Relaxed structures: BiNbO4

In BiNbO4, every Nb atom was replaced by V, Sb or Ta. Each began in the structure of BiNbO4, and the atoms and the lattice relaxed within its symmetry.

BiSbO4 (P-4m2), unstable to distortion according to a learned potential, relaxed in PBE (VASP):
{"group": "P-4m2", "cell": {"a": 3.689, "c": 5.859}, "sites": [["Bi", "1a", 0, 0, 0], ["O", "2g", 0, 0.5, 0.3361], ["O", "2g", 0, 0.5, 0.7697], ["Sb", "1c", 0.5, 0.5, 0.5]]}

BiVO4 (P-4m2), held on the lattice of BiNbO4, spin-polarized, relaxed in PBE (VASP):
{"group": "P-4m2", "cell": {"a": 3.609, "c": 5.912}, "sites": [["Bi", "1a", 0, 0, 0], ["O", "2g", 0, 0.5, 0.3777], ["O", "2g", 0, 0.5, 0.7832], ["V", "1c", 0.5, 0.5, 0.5]]}
